Orthorhombic Mg4HfTiS8 from first principles

Mg4HfTiS8 was built from Mg4HfTiO8 (P2221; itself made from Mg2TiO4 by substitution) by replacing O by S.

How was it computed?
The geometry is from r2SCAN (VASP, 520 eV cutoff) under symmetry constraints. Single-point runs followed with the hybrid HSE06 (VASP). Values from PBEsol (VASP) follow a separate relaxation.

Computing times, on virtual CPUs of a shared Intel Xeon server
Method | k-points | One run
r2SCAN (VASP) | 3×3×2 | 3.7 min on 8 CPUs
PBEsol (VASP) | 3×3×2 | 3.8 min on 4 CPUs
MS2 (VASP) | 3×3×2 | 3.7 min on 12 CPUs
HSE06 (VASP) | 2×2×1 | 5.4 min on 8 CPUs
One run is the wall time to compute the 28-atom cell from scratch, at fixed geometry with those k-points, plus any analysis of its bands, orbitals and charges, which differs between methods.

The formation energy's elemental references include the S8 molecule.

Where are the atoms?
Orthorhombic, P2221 (No. 17), with a = 7.465 Å, b = 7.469 Å, c = 10.437 Å
S 4e (0.021, 0.252, 0.5020), 4e (0.264, 0.519, 0.2578), 4e (0.262, 0.024, 0.7479), 4e (0.489, 0.256, 0.5155)
Mg 2c (0, 0.748, 1/4), 2a (0.748, 0, 0), 4e (0.250, 0.250, 0.1251)
Ti 2d (1/2, 0.233, 3/4)
Hf 2b (0.756, 1/2, 0)

Hf has 6 S at 2.49 to 2.59 Å; Ti has 6 S at 2.37 to 2.55 Å.

What is known of its stability?
At 0 K, the machine-learned potential MACE-MPA-0+D3(BJ) finds no imaginary vibration at the zone centre.

What does the calculation predict?
Property | r2SCAN | HSE06 | PBEsol
Band gap (eV) | 1.40 | 2.07 | 1.01
Formation energy (eV/atom) | −1.643 | n/a | −1.419
Volume per atom (Å³) | 20.78 | n/a | 20.51
Harmonic-mean electron mass (m_e) | 1.311 | n/a | 1.059
Harmonic-mean hole mass (m_e) | 0.76 | n/a | 0.71

In r2SCAN the gap is direct; the valence edge is mainly S p; the conduction edge is mainly Ti d.